Relaxed structures: ZrSiO4

In ZrSiO4, one Si atom in 4 was replaced by Co or Sn. All runs used one cell of 24 atoms, in which the atoms and the lattice relaxed.

Co substituting for Si in ZrSiO4 (I41/a), 1 in 4, spin-polarized, relaxed in HSE06 (VASP):
24
Lattice="-2.3863 2.3888 5.2471 -2.3863 2.3888 -5.2471 -4.7778 -4.7826 0" pbc="T T T"
O -3.418 1.616 -3.472
O -6.004 -1.641 -3.441
Si -4.777 -2.393 -2.621
Zr -2.388 -0.001 -2.617
Co -4.774 2.387 -2.617
O -5.529 -3.621 -1.808
O -4.025 -1.164 -1.808
O -5.554 1.023 -1.773
O -3.994 3.752 -1.773
O -6.424 -1.192 -0.818
O -3.16 1.152 -0.817
Si -2.385 -2.369 -0.002
Zr -9.512 0.013 0.001
Zr -4.814 -0.021 0.001
Si -2.39 2.366 -0.002
O -5.945 -3.163 0.821
O -3.608 -1.622 0.821
O -5.944 1.647 0.811
O -3.604 3.128 0.811
O -5.935 -0.756 1.806
O -3.743 0.77 1.775
Zr -4.777 -2.393 2.617
O -5.515 -1.205 4.429
O -4.002 1.234 4.43

Co substituting for Si in ZrSiO4 (I41/a), 1 in 4, spin-polarized, relaxed in PBEsol (VASP):
24
Lattice="-2.3927 2.3947 5.2296 -2.3927 2.3947 -5.2296 -4.7888 -4.7928 0" pbc="T T T"
O -3.41 1.612 -3.469
O -6.021 -1.638 -3.44
Si -4.788 -2.397 -2.611
Zr -2.394 -0.001 -2.612
Co -4.786 2.394 -2.612
O -5.548 -3.633 -1.791
O -4.028 -1.162 -1.791
O -5.573 1.014 -1.759
O -3.999 3.773 -1.759
O -6.435 -1.197 -0.83
O -3.174 1.146 -0.817
Si -2.394 -2.368 -0.002
Zr -9.535 0.011 0.002
Zr -4.826 -0.017 0.002
Si -2.393 2.367 -0.002
O -5.953 -3.177 0.828
O -3.623 -1.618 0.828
O -5.962 1.647 0.817
O -3.611 3.141 0.817
O -5.948 -0.762 1.789
O -3.77 0.78 1.761
Zr -4.788 -2.397 2.612
O -5.534 -1.202 4.4
O -4.006 1.247 4.412

Co substituting for Si in ZrSiO4 (I41/a), 1 in 4, spin-polarized, relaxed in r2SCAN (VASP):
24
Lattice="-2.3953 2.3972 5.2613 -2.3953 2.3972 -5.2613 -4.7935 -4.7973 0" pbc="T T T"
O -6.022 -1.647 -3.451
O -3.416 1.621 -3.482
Si -4.793 -2.399 -2.628
Zr -2.396 -0.001 -2.625
Co -4.791 2.397 -2.628
O -5.545 -3.63 -1.812
O -4.041 -1.169 -1.812
O -5.574 1.016 -1.778
O -4.009 3.777 -1.778
O -6.45 -1.202 -0.821
O -3.172 1.157 -0.817
Si -2.393 -2.372 -0.002
Zr -9.543 0.014 0.001
Zr -4.833 -0.018 0.001
Si -2.399 2.37 -0.002
O -5.969 -3.174 0.824
O -3.617 -1.625 0.824
O -5.97 1.658 0.812
O -3.613 3.135 0.812
O -5.959 -0.755 1.81
O -3.772 0.775 1.78
Zr -4.793 -2.399 2.626
O -5.531 -1.2 4.44
O -4.015 1.239 4.444

Sn substituting for Si in ZrSiO4 (I41/a), 1 in 4, relaxed in HSE06 (VASP):
24
Lattice="-2.4022 2.4151 5.2521 -2.4022 2.4151 -5.2521 -4.8429 -4.8687 0" pbc="T T T"
O -3.359 1.586 -3.544
O -6.059 -1.664 -3.429
Si -4.833 -2.444 -2.599
Zr -7.235 -0.029 -2.615
Sn -4.814 2.405 -2.577
O -5.619 -3.676 -1.804
O -4.047 -1.212 -1.804
O -5.663 0.898 -1.731
O -3.965 3.913 -1.731
O -3.252 1.231 -0.884
O -6.469 -1.272 -0.789
Si -2.401 -2.405 -0.01
Zr -4.902 -0.061 0.015
Zr -9.569 0.003 0.015
Si -2.422 2.385 -0.01
O -6.087 -3.286 0.845
O -3.58 -1.602 0.845
O -6.013 1.633 0.802
O -3.615 3.178 0.802
O -3.866 0.81 1.708
O -6.01 -0.809 1.823
Zr -4.814 2.405 2.588
O -3.973 1.164 4.369
O -5.6 -1.201 4.463

Sn substituting for Si in ZrSiO4 (I41/a), 1 in 4, relaxed in PBEsol (VASP):
24
Lattice="-2.4 2.4185 5.2428 -2.4 2.4185 -5.2428 -4.8504 -4.8874 0" pbc="T T T"
O -3.366 1.578 -3.552
O -6.066 -1.668 -3.43
Si -4.838 -2.456 -2.588
Zr -7.238 -0.038 -2.617
Sn -4.813 2.406 -2.549
O -5.64 -3.695 -1.792
O -4.036 -1.217 -1.792
O -5.671 0.881 -1.719
O -3.954 3.931 -1.719
O -3.268 1.234 -0.894
O -6.463 -1.285 -0.8
Zr -4.9 -0.073 0.018
Zr -9.575 -0.002 0.018
Si -2.422 2.388 -0.011
O -6.088 -3.307 0.85
O -3.588 -1.605 0.85
O -6.008 1.619 0.81
O -3.617 3.193 0.81
O -3.859 0.815 1.691
O -6.01 -0.826 1.813
Zr -4.813 2.406 2.581
O -3.957 1.16 4.349
O -5.613 -1.209 4.443
Si -4.803 0.005 5.231

Sn substituting for Si in ZrSiO4 (I41/a), 1 in 4, relaxed in r2SCAN (VASP):
24
Lattice="-2.4052 2.4221 5.2707 -2.4052 2.4221 -5.2707 -4.8562 -4.8901 0" pbc="T T T"
O -3.367 1.591 -3.557
O -6.07 -1.675 -3.441
Si -4.845 -2.456 -2.607
Zr -7.25 -0.034 -2.628
Sn -4.822 2.411 -2.568
O -5.634 -3.69 -1.812
O -4.055 -1.223 -1.812
O -5.674 0.886 -1.738
O -3.97 3.936 -1.738
O -3.264 1.243 -0.89
O -6.484 -1.285 -0.791
Zr -4.912 -0.069 0.017
Zr -9.588 0 0.017
Si -2.427 2.393 -0.01
O -6.105 -3.302 0.845
O -3.584 -1.611 0.845
O -6.023 1.635 0.804
O -3.62 3.186 0.804
O -3.871 0.808 1.713
O -6.025 -0.816 1.83
Zr -4.822 2.411 2.595
O -3.975 1.156 4.381
O -5.611 -1.205 4.48
Si -4.811 0.007 5.26
